Relaxed structures: IrPtSi2

A uniaxial stress strained IrPtSi2 along [100]. Positive strain is tensile. Indices refer to the conventional cell of the ordered crystal (Pmn21). The atoms and the rest of the lattice relaxed, so that the only stress is the imposed one.

IrPtSi2 (Pmn21), relaxed in r2SCAN:
{"group": "Pmn2_1", "cell": {"a": 3.546, "b": 5.446, "c": 6.046}, "sites": [["Ir", "2a", 0, 0.7463, 0.7977], ["Pt", "2a", 0, 0.2476, 0.6995], ["Si", "2a", 0, 0.4258, 0.0801], ["Si", "2a", 0, 0.9319, 0.4227]]}

IrPtSi2 (Pmn21), -0.5% uniaxial strain along [100], relaxed in r2SCAN:
{"group": "Pmn2_1", "cell": {"a": 3.528, "b": 5.451, "c": 6.059}, "sites": [["Ir", "2a", 0, 0.7464, 0.7977], ["Pt", "2a", 0, 0.2477, 0.6995], ["Si", "2a", 0, 0.426, 0.0794], ["Si", "2a", 0, 0.9322, 0.4234]]}

IrPtSi2 (Pmn21), -0.5% uniaxial strain along [100], relaxed in PBE:
{"group": "Pmn2_1", "cell": {"a": 3.554, "b": 5.482, "c": 6.095}, "sites": [["Ir", "2a", 0, 0.747, 0.7982], ["Pt", "2a", 0, 0.2484, 0.6991], ["Si", "2a", 0, 0.4264, 0.0802], ["Si", "2a", 0, 0.9329, 0.4226]]}

IrPtSi2 (Pmn21), +0.5% uniaxial strain along [100], relaxed in r2SCAN:
{"group": "Pmn2_1", "cell": {"a": 3.563, "b": 5.442, "c": 6.035}, "sites": [["Ir", "2a", 0, 0.7461, 0.7977], ["Pt", "2a", 0, 0.2474, 0.6995], ["Si", "2a", 0, 0.4257, 0.0808], ["Si", "2a", 0, 0.9317, 0.4221]]}

IrPtSi2 (Pmn21), +0.5% uniaxial strain along [100], relaxed in PBE:
{"group": "Pmn2_1", "cell": {"a": 3.59, "b": 5.473, "c": 6.07}, "sites": [["Ir", "2a", 0, 0.7468, 0.7981], ["Pt", "2a", 0, 0.2482, 0.6991], ["Si", "2a", 0, 0.4261, 0.0817], ["Si", "2a", 0, 0.9324, 0.4211]]}

IrPtSi2 (Pmn21), +1% uniaxial strain along [100], relaxed in r2SCAN:
{"group": "Pmn2_1", "cell": {"a": 3.581, "b": 5.438, "c": 6.024}, "sites": [["Ir", "2a", 0, 0.746, 0.7976], ["Pt", "2a", 0, 0.2472, 0.6995], ["Si", "2a", 0, 0.4255, 0.0815], ["Si", "2a", 0, 0.9315, 0.4214]]}

IrPtSi2 (Pmn21), +1% uniaxial strain along [100], relaxed in PBE:
{"group": "Pmn2_1", "cell": {"a": 3.608, "b": 5.469, "c": 6.058}, "sites": [["Ir", "2a", 0, 0.7466, 0.7981], ["Pt", "2a", 0, 0.248, 0.6991], ["Si", "2a", 0, 0.4259, 0.0825], ["Si", "2a", 0, 0.9321, 0.4204]]}

IrPtSi2 (Pmn21), +1% uniaxial strain along [100], other dimensions held, relaxed in r2SCAN:
{"group": "Pmn2_1", "cell": {"a": 3.581, "b": 5.446, "c": 6.048}, "sites": [["Ir", "2a", 0, 0.7454, 0.7972], ["Pt", "2a", 0, 0.2467, 0.6999], ["Si", "2a", 0, 0.4259, 0.0812], ["Si", "2a", 0, 0.9319, 0.4218]]}

IrPtSi2 (Pmn21), +1% uniaxial strain along [100], other dimensions held, relaxed in PBE:
{"group": "Pmn2_1", "cell": {"a": 3.608, "b": 5.477, "c": 6.083}, "sites": [["Ir", "2a", 0, 0.746, 0.7976], ["Pt", "2a", 0, 0.2474, 0.6995], ["Si", "2a", 0, 0.4264, 0.0821], ["Si", "2a", 0, 0.9326, 0.4208]]}
